Relaxed structures: In2PAs

One point defect at a time was put into In2PAs: In vacancy (next to 1 As and 3 P); As-on-In antisite (next to 1 As and 3 P). The perfect cell has 28 atoms. Its lattice was held, and the atoms relaxed.

A neutral In vacancy (next to 1 As and 3 P) in In2PAs (R3m), 28-atom cell, spin-polarized, relaxed in PBE (VASP):
{"group": "R3", "cell": {"a": 11.36, "c": 21.053}, "sites": [["As", "3a", 0, 0, 0.818], ["As", "9b", 0.0488, 0.8093, 0.47], ["As", "9b", 0.1425, 0.4289, 0.804], ["In", "3a", 0, 0, 0.4249], ["In", "9b", 0.0449, 0.8038, 0.5984], ["In", "9b", 0.0469, 0.8101, 0.0888], ["In", "9b", 0.1427, 0.425, 0.9322], ["In", "9b", 0.1493, 0.4384, 0.427], ["P", "3a", 0, 0, 0.3027], ["P", "9b", 0.0467, 0.8134, 0.9675], ["P", "9b", 0.1422, 0.4309, 0.3033]]}

A neutral As-on-In antisite (next to 1 As and 3 P) in In2PAs (R3m), 28-atom cell, relaxed in PBE (VASP):
{"group": "R3", "cell": {"a": 11.36, "c": 21.053}, "sites": [["As", "3a", 0, 0, 0.8071], ["As", "3a", 0, 0, 0.9318], ["As", "9b", 0.0462, 0.8086, 0.4703], ["As", "9b", 0.1431, 0.429, 0.8038], ["In", "3a", 0, 0, 0.4257], ["In", "9b", 0.0474, 0.8103, 0.0918], ["In", "9b", 0.0478, 0.8098, 0.5975], ["In", "9b", 0.1418, 0.4291, 0.931], ["In", "9b", 0.1425, 0.4276, 0.4269], ["P", "3a", 0, 0, 0.3032], ["P", "9b", 0.0478, 0.8104, 0.9688], ["P", "9b", 0.1439, 0.4296, 0.304]]}
